Relaxed structures: Cu3AsS4

In Cu3AsS4, every S atom was replaced by Se or Te. Each began in the structure of Cu3AsS4, and the atoms and the lattice relaxed within its symmetry.

Cu3AsS4 (Pm), relaxed in PBEsol (VASP):
{"group": "Pm", "cell": {"a": 5.98, "b": 3.987, "c": 6.031, "beta": 91.33}, "sites": [["As", "1b", 0.9942, 0.5, 0.6635], ["Cu", "1a", 0.016, 0, 0.1703], ["Cu", "1a", 0.4808, 0, 0.8287], ["Cu", "1b", 0.4981, 0.5, 0.3213], ["S", "1a", 0.388, 0, 0.1838], ["S", "1a", 0.8633, 0, 0.8179], ["S", "1b", 0.3767, 0.5, 0.6733], ["S", "1b", 0.8778, 0.5, 0.305]]}

Cu3AsSe4 (Pm), unstable to distortion according to a learned potential, relaxed in PBEsol (VASP):
{"group": "Pm", "cell": {"a": 6.444, "b": 3.976, "c": 6.634, "beta": 90.31}, "sites": [["As", "1b", 0.0024, 0.5, 0.6523], ["Cu", "1a", 0.0203, 0, 0.167], ["Cu", "1a", 0.4775, 0, 0.8346], ["Cu", "1b", 0.502, 0.5, 0.3242], ["Se", "1a", 0.3825, 0, 0.1731], ["Se", "1a", 0.8482, 0, 0.8478], ["Se", "1b", 0.391, 0.5, 0.6628], ["Se", "1b", 0.8712, 0.5, 0.302]]}

Cu3AsTe4 (Pm), relaxed in PBEsol (VASP):
{"group": "Pm", "cell": {"a": 6.913, "b": 4.193, "c": 7.18, "beta": 90.21}, "sites": [["As", "1b", 0.0043, 0.5, 0.3481], ["Cu", "1a", 0.0183, 0, 0.833], ["Cu", "1a", 0.4807, 0, 0.1662], ["Cu", "1b", 0.5013, 0.5, 0.6747], ["Te", "1a", 0.3798, 0, 0.8307], ["Te", "1a", 0.8475, 0, 0.1445], ["Te", "1b", 0.3958, 0.5, 0.3394], ["Te", "1b", 0.8674, 0.5, 0.6998]]}

Cu3AsSe4 (Pm), held on the lattice of Cu3AsS4, relaxed in r2SCAN (VASP):
{"group": "Pm", "cell": {"a": 6.004, "b": 4.035, "c": 6.066, "beta": 91.67}, "sites": [["As", "1b", 0.0763, 0.5, 0.5561], ["Cu", "1a", 0.3941, 0, 0.9399], ["Cu", "1a", 0.9961, 0, 0.0749], ["Cu", "1b", 0.5234, 0.5, 0.3938], ["Se", "1a", 0.3302, 0, 0.3094], ["Se", "1a", 0.8777, 0, 0.7079], ["Se", "1b", 0.4514, 0.5, 0.7798], ["Se", "1b", 0.8459, 0.5, 0.2018]]}

Cu3AsSe4 (Pm), held on the lattice of Cu3AsS4, relaxed in PBEsol (VASP):
{"group": "Pm", "cell": {"a": 5.979, "b": 3.986, "c": 6.032, "beta": 91.34}, "sites": [["As", "1b", 0.0712, 0.5, 0.555], ["Cu", "1a", 0.0037, 0, 0.0663], ["Cu", "1a", 0.4048, 0, 0.9498], ["Cu", "1b", 0.5306, 0.5, 0.3951], ["Se", "1a", 0.3257, 0, 0.319], ["Se", "1a", 0.8608, 0, 0.7054], ["Se", "1b", 0.4497, 0.5, 0.7783], ["Se", "1b", 0.8485, 0.5, 0.1948]]}
